Computed properties of TlAuCdS2 (P2/c)

TlAuCdS2 was derived from KAgCdS2 (P2/c) by replacing K by Tl, then replacing Ag by Au.

Structure relaxed by PBEsol in the program VASP. Also run on that structure: G0W0@r2SCAN (VASP). Relaxed separately: the machine-learned potential PET-MAD-S 1.6.

Computing times, on virtual CPUs of a shared Intel Xeon server
Method | k-points | One run
PBEsol (VASP) | 4×5×4 | 5.7 min on 1 CPU
r2SCAN (VASP) | 4×5×4 | 3.2 min on 4 CPUs
HLE17 (VASP) | 4×5×4 | 30 min on 2 CPUs
Hartree-Fock (VASP) | 2×3×2 | 4.4 min on 12 CPUs
HSE06 (VASP) | 2×3×2 | 2.7 min on 12 CPUs
G0W0@r2SCAN (VASP) | 2×3×2 | 31 min on 16 CPUs
evGW@r2SCAN (VASP) | 2×2×2 | 35 min on 16 CPUs
PET-MAD-S 1.6 | n/a | under 1 s on 1 CPU
One run is the wall time to compute the 10-atom cell from scratch, at fixed geometry with those k-points, plus any analysis of its bands, orbitals and charges, which differs between methods.

The G0W0@r2SCAN k-mesh misses a band edge, which was reached by a step of 0.25 eV along the PBEsol bands. Spin-orbit coupling is left out of the properties listed below, though the crystal holds Tl. The formation energy's elemental references include the S8 molecule.

Property | PBEsol | G0W0@r2SCAN | PET-MAD-S 1.6
Band gap (eV) | 0.61 | 1.37 | n/a
Formation energy (eV/atom) | −0.334 | n/a | −0.505
Volume per atom (Å³) | 24.72 | n/a | 25.88
Bulk modulus (GPa) | 29 | n/a | 26

In PBEsol the gap is indirect; the conduction edge is mainly Tl p and Au p. evGW@r2SCAN tends to overestimate gaps. The self-consistent evGW@r2SCAN in the program VASP gives a band gap of 1.42 eV. Hartree-Fock typically makes a semiconductor's gap 5.9 eV too wide. Hartree-Fock in the program VASP disagrees on the band gap, giving 6.06 eV. HLE17 in the program VASP disagrees on the band gap, giving 1.81 eV.

At 0 K, PBEsol finds no imaginary vibration at the zone centre.

data_TlAuCdS2
_symmetry_space_group_name_H-M 'P2/c'
_symmetry_Int_Tables_number 13
_cell_length_a 6.596
_cell_length_b 5.457
_cell_length_c 7.132
_cell_angle_alpha 90
_cell_angle_beta 105.65
_cell_angle_gamma 90
loop_
_atom_site_label
_atom_site_fract_x
_atom_site_fract_y
_atom_site_fract_z
S1 0.2527 0.191 0.9507
Tl1 0 0.3299 0.25
Au1 0.5 0.5 0
Cd1 0.5 0.0248 0.75